Relaxed structures: ZnGeO3

In ZnGeO3, one Zn atom in 8 was replaced by Sc, Zr or Hf. All runs used one cell of 40 atoms, in which the atoms and the lattice relaxed.

ZnGeO3 (R3c), relaxed in revPBE0:
{"group": "R3c", "cell": {"a": 5.032, "c": 13.114}, "sites": [["Ge", "6a", 0, 0, 0.2767], ["O", "18b", 0.0112, 0.389, 0.0371], ["Zn", "6a", 0, 0, 0.5]]}

Sc substituting for Zn in ZnGeO3 (R3c), 1 in 8, relaxed in r2SCAN:
{"group": "R3", "cell": {"a": 10.113, "c": 13.213}, "sites": [["Ge", "3a", 0, 0, 0.2757], ["Ge", "3a", 0, 0, 0.772], ["Ge", "9b", 0.0056, 0.5033, 0.276], ["Ge", "9b", 0.1675, 0.3363, 0.1103], ["O", "9b", 0.0249, 0.1708, 0.2018], ["O", "9b", 0.0252, 0.8525, 0.7051], ["O", "9b", 0.0262, 0.352, 0.7056], ["O", "9b", 0.0273, 0.6734, 0.2042], ["O", "9b", 0.1413, 0.6708, 0.7036], ["O", "9b", 0.1481, 0.4746, 0.2047], ["O", "9b", 0.159, 0.0212, 0.8751], ["O", "9b", 0.1599, 0.1394, 0.3704], ["Sc", "3a", 0, 0, 0.9961], ["Zn", "3a", 0, 0, 0.4954], ["Zn", "9b", 0.0016, 0.501, 0.4996], ["Zn", "9b", 0.0022, 0.5011, 0.9984]]}

Sc substituting for Zn in ZnGeO3 (R3c), 1 in 8, relaxed in PBEsol:
{"group": "R3", "cell": {"a": 10.133, "c": 13.242}, "sites": [["Ge", "3a", 0, 0, 0.2754], ["Ge", "3a", 0, 0, 0.7719], ["Ge", "9b", 0.0055, 0.5034, 0.2757], ["Ge", "9b", 0.1674, 0.3362, 0.11], ["O", "9b", 0.0241, 0.1714, 0.202], ["O", "9b", 0.0245, 0.851, 0.7057], ["O", "9b", 0.0256, 0.3506, 0.7059], ["O", "9b", 0.0266, 0.6743, 0.2046], ["O", "9b", 0.1427, 0.6713, 0.7035], ["O", "9b", 0.1494, 0.4753, 0.2051], ["O", "9b", 0.1579, 0.02, 0.8754], ["O", "9b", 0.1592, 0.1402, 0.3708], ["Sc", "3a", 0, 0, 0.9956], ["Zn", "3a", 0, 0, 0.4948], ["Zn", "9b", 0.002, 0.5011, 0.499], ["Zn", "9b", 0.0022, 0.501, 0.9976]]}

Sc substituting for Zn in ZnGeO3 (R3c), 1 in 8, relaxed in r2SCAN+D3(BJ)-ATM:
{"group": "R3", "cell": {"a": 10.097, "c": 13.175}, "sites": [["Ge", "3a", 0, 0, 0.2757], ["Ge", "3a", 0, 0, 0.7723], ["Ge", "9b", 0.0056, 0.5033, 0.2761], ["Ge", "9b", 0.1675, 0.3364, 0.1104], ["O", "9b", 0.0249, 0.1706, 0.2014], ["O", "9b", 0.0252, 0.8525, 0.7051], ["O", "9b", 0.0261, 0.352, 0.7054], ["O", "9b", 0.0274, 0.6734, 0.2041], ["O", "9b", 0.141, 0.6708, 0.7034], ["O", "9b", 0.148, 0.4746, 0.2045], ["O", "9b", 0.1589, 0.0211, 0.8751], ["O", "9b", 0.1598, 0.1394, 0.3702], ["Sc", "3a", 0, 0, 0.9968], ["Zn", "3a", 0, 0, 0.4956], ["Zn", "9b", 0.0017, 0.5011, 0.4999], ["Zn", "9b", 0.0021, 0.5011, 0.9986]]}

Sc substituting for Zn in ZnGeO3 (R3c), 1 in 8, relaxed in HSE06:
{"group": "R3", "cell": {"a": 10.103, "c": 13.231}, "sites": [["Ge", "3a", 0, 0, 0.2761], ["Ge", "3a", 0, 0, 0.7712], ["Ge", "9b", 0.0057, 0.5035, 0.276], ["Ge", "9b", 0.1674, 0.336, 0.1106], ["O", "9b", 0.0258, 0.1709, 0.2028], ["O", "9b", 0.0258, 0.8529, 0.7046], ["O", "9b", 0.0271, 0.3529, 0.7062], ["O", "9b", 0.0276, 0.6731, 0.2039], ["O", "9b", 0.1415, 0.6701, 0.7039], ["O", "9b", 0.1474, 0.4738, 0.2048], ["O", "9b", 0.1596, 0.0223, 0.8752], ["O", "9b", 0.1601, 0.1388, 0.3707], ["Sc", "3a", 0, 0, 0.994], ["Zn", "3a", 0, 0, 0.495], ["Zn", "9b", 0.0012, 0.5005, 0.499], ["Zn", "9b", 0.0028, 0.501, 0.998]]}

Zr substituting for Zn in ZnGeO3 (R3c), 1 in 8, relaxed in r2SCAN:
{"group": "R3", "cell": {"a": 10.106, "c": 14.358}, "sites": [["Ge", "3a", 0, 0, 0.2753], ["Ge", "3a", 0, 0, 0.7396], ["Ge", "9b", 0.0285, 0.5195, 0.2534], ["Ge", "9b", 0.1676, 0.3368, 0.113], ["O", "9b", 0.0042, 0.6851, 0.5212], ["O", "9b", 0.0093, 0.8282, 0.0554], ["O", "9b", 0.0119, 0.3391, 0.7316], ["O", "9b", 0.0283, 0.8398, 0.6815], ["O", "9b", 0.0294, 0.1777, 0.2196], ["O", "9b", 0.163, 0.1391, 0.3733], ["O", "9b", 0.1686, 0.4796, 0.206], ["O", "9b", 0.1714, 0.482, 0.5673], ["Zn", "3a", 0, 0, 0.4741], ["Zn", "9b", 0.0135, 0.4986, 0.9979], ["Zn", "9b", 0.1597, 0.3358, 0.8221], ["Zr", "3a", 0, 0, 0.9868]]}

Zr substituting for Zn in ZnGeO3 (R3c), 1 in 8, relaxed in PBEsol:
{"group": "R3", "cell": {"a": 10.154, "c": 13.837}, "sites": [["Ge", "3a", 0, 0, 0.2764], ["Ge", "3a", 0, 0, 0.7502], ["Ge", "9b", 0.0181, 0.5131, 0.2644], ["Ge", "9b", 0.1661, 0.3356, 0.1129], ["O", "9b", 0.0061, 0.8198, 0.0456], ["O", "9b", 0.0175, 0.6678, 0.1942], ["O", "9b", 0.0201, 0.344, 0.7212], ["O", "9b", 0.0262, 0.838, 0.6906], ["O", "9b", 0.027, 0.176, 0.2131], ["O", "9b", 0.1602, 0.4771, 0.2074], ["O", "9b", 0.1604, 0.138, 0.3731], ["O", "9b", 0.1764, 0.0234, 0.8903], ["Zn", "3a", 0, 0, 0.4843], ["Zn", "9b", 0.0029, 0.4957, 0.4909], ["Zn", "9b", 0.0111, 0.5005, 0.9981], ["Zr", "3a", 0, 0, 0.9868]]}

Zr substituting for Zn in ZnGeO3 (R3c), 1 in 8, relaxed in r2SCAN+D3(BJ)-ATM:
{"group": "R3", "cell": {"a": 10.099, "c": 14.165}, "sites": [["Ge", "3a", 0, 0, 0.2755], ["Ge", "3a", 0, 0, 0.7429], ["Ge", "9b", 0.0263, 0.518, 0.2563], ["Ge", "9b", 0.1668, 0.336, 0.1132], ["O", "9b", 0.0032, 0.6851, 0.523], ["O", "9b", 0.0082, 0.8254, 0.0527], ["O", "9b", 0.0136, 0.3404, 0.7289], ["O", "9b", 0.028, 0.8398, 0.6842], ["O", "9b", 0.0294, 0.1773, 0.2175], ["O", "9b", 0.1626, 0.1384, 0.373], ["O", "9b", 0.1666, 0.4789, 0.2066], ["O", "9b", 0.1722, 0.4833, 0.5649], ["Zn", "3a", 0, 0, 0.4765], ["Zn", "9b", 0.0131, 0.4996, 0.9981], ["Zn", "9b", 0.1597, 0.3342, 0.8222], ["Zr", "3a", 0, 0, 0.9861]]}

Zr substituting for Zn in ZnGeO3 (R3c), 1 in 8, relaxed in HSE06:
{"group": "R3", "cell": {"a": 10.085, "c": 14.688}, "sites": [["Ge", "3a", 0, 0, 0.2762], ["Ge", "3a", 0, 0, 0.7338], ["Ge", "9b", 0.0316, 0.5223, 0.249], ["Ge", "9b", 0.1696, 0.3396, 0.112], ["O", "9b", 0.0051, 0.6856, 0.5177], ["O", "9b", 0.0098, 0.3371, 0.736], ["O", "9b", 0.0122, 0.8331, 0.0592], ["O", "9b", 0.0278, 0.8399, 0.6758], ["O", "9b", 0.0292, 0.177, 0.2237], ["O", "9b", 0.1634, 0.1393, 0.3737], ["O", "9b", 0.1702, 0.4802, 0.2037], ["O", "9b", 0.1718, 0.4802, 0.5717], ["Zn", "3a", 0, 0, 0.4711], ["Zn", "9b", 0.0142, 0.4965, 0.9977], ["Zn", "9b", 0.1601, 0.3403, 0.8241], ["Zr", "3a", 0, 0, 0.9891]]}

Zr substituting for Zn in ZnGeO3 (R3c), 1 in 8, relaxed in revPBE0:
{"group": "R3", "cell": {"a": 10.111, "c": 15.12}, "sites": [["Ge", "3a", 0, 0, 0.2774], ["Ge", "3a", 0, 0, 0.7275], ["Ge", "9b", 0.0339, 0.5249, 0.245], ["Ge", "9b", 0.1709, 0.828, 0.1102], ["O", "9b", 0.0053, 0.6853, 0.515], ["O", "9b", 0.0087, 0.3355, 0.7394], ["O", "9b", 0.0152, 0.8379, 0.0629], ["O", "9b", 0.0267, 0.1758, 0.2287], ["O", "9b", 0.0267, 0.8397, 0.6704], ["O", "9b", 0.1632, 0.1408, 0.3747], ["O", "9b", 0.1714, 0.4811, 0.2013], ["O", "9b", 0.1726, 0.4784, 0.5753], ["Zn", "3a", 0, 0, 0.469], ["Zn", "9b", 0.0141, 0.4937, 0.9976], ["Zn", "9b", 0.1613, 0.3452, 0.8256], ["Zr", "3a", 0, 0, 0.9911]]}

Hf substituting for Zn in ZnGeO3 (R3c), 1 in 8, relaxed in r2SCAN:
{"group": "R3", "cell": {"a": 10.096, "c": 14.335}, "sites": [["Ge", "3a", 0, 0, 0.2754], ["Ge", "3a", 0, 0, 0.7398], ["Ge", "9b", 0.0276, 0.5192, 0.2539], ["Ge", "9b", 0.1669, 0.3359, 0.113], ["Hf", "3a", 0, 0, 0.9864], ["O", "9b", 0.0041, 0.685, 0.5213], ["O", "9b", 0.0092, 0.8292, 0.0551], ["O", "9b", 0.0123, 0.3389, 0.7313], ["O", "9b", 0.0281, 0.8394, 0.6817], ["O", "9b", 0.0294, 0.1778, 0.2194], ["O", "9b", 0.1633, 0.1389, 0.3733], ["O", "9b", 0.1677, 0.4793, 0.206], ["O", "9b", 0.173, 0.4836, 0.5674], ["Zn", "3a", 0, 0, 0.4745], ["Zn", "9b", 0.0136, 0.4988, 0.998], ["Zn", "9b", 0.1596, 0.3352, 0.8221]]}

Hf substituting for Zn in ZnGeO3 (R3c), 1 in 8, relaxed in PBEsol:
{"group": "R3", "cell": {"a": 10.147, "c": 13.852}, "sites": [["Ge", "3a", 0, 0, 0.2764], ["Ge", "3a", 0, 0, 0.7496], ["Ge", "9b", 0.0183, 0.5131, 0.2641], ["Ge", "9b", 0.1655, 0.3347, 0.1129], ["Hf", "3a", 0, 0, 0.9847], ["O", "9b", 0.006, 0.8219, 0.0464], ["O", "9b", 0.0173, 0.6673, 0.1939], ["O", "9b", 0.0201, 0.3436, 0.7215], ["O", "9b", 0.0262, 0.8376, 0.6904], ["O", "9b", 0.0273, 0.1765, 0.2137], ["O", "9b", 0.1602, 0.477, 0.2074], ["O", "9b", 0.1609, 0.1379, 0.3732], ["O", "9b", 0.176, 0.023, 0.8908], ["Zn", "3a", 0, 0, 0.4838], ["Zn", "9b", 0.0019, 0.4956, 0.4904], ["Zn", "9b", 0.0115, 0.5007, 0.9982]]}

Hf substituting for Zn in ZnGeO3 (R3c), 1 in 8, relaxed in r2SCAN+D3(BJ)-ATM:
{"group": "R3", "cell": {"a": 10.089, "c": 14.155}, "sites": [["Ge", "3a", 0, 0, 0.2756], ["Ge", "3a", 0, 0, 0.7428], ["Ge", "9b", 0.0256, 0.5176, 0.2566], ["Ge", "9b", 0.1662, 0.3353, 0.1131], ["Hf", "3a", 0, 0, 0.9855], ["O", "9b", 0.0032, 0.6851, 0.523], ["O", "9b", 0.0082, 0.8267, 0.0527], ["O", "9b", 0.014, 0.3401, 0.7287], ["O", "9b", 0.0278, 0.8395, 0.6843], ["O", "9b", 0.0292, 0.1774, 0.2175], ["O", "9b", 0.1628, 0.1383, 0.373], ["O", "9b", 0.1659, 0.4786, 0.2066], ["O", "9b", 0.1737, 0.4848, 0.5651], ["Zn", "3a", 0, 0, 0.4768], ["Zn", "9b", 0.0131, 0.4997, 0.9981], ["Zn", "9b", 0.16, 0.3342, 0.8222]]}

Hf substituting for Zn in ZnGeO3 (R3c), 1 in 8, relaxed in HSE06:
{"group": "R3", "cell": {"a": 10.081, "c": 14.653}, "sites": [["Ge", "3a", 0, 0, 0.2762], ["Ge", "3a", 0, 0, 0.7343], ["Ge", "9b", 0.0309, 0.522, 0.2495], ["Ge", "9b", 0.1691, 0.3389, 0.112], ["Hf", "3a", 0, 0, 0.9885], ["O", "9b", 0.0049, 0.6856, 0.5179], ["O", "9b", 0.01, 0.337, 0.7356], ["O", "9b", 0.012, 0.8333, 0.0589], ["O", "9b", 0.0278, 0.8397, 0.6763], ["O", "9b", 0.0291, 0.1771, 0.2234], ["O", "9b", 0.1634, 0.1392, 0.3737], ["O", "9b", 0.1695, 0.4799, 0.204], ["O", "9b", 0.173, 0.4813, 0.5716], ["Zn", "3a", 0, 0, 0.4716], ["Zn", "9b", 0.0142, 0.4968, 0.9977], ["Zn", "9b", 0.1606, 0.3403, 0.8236]]}
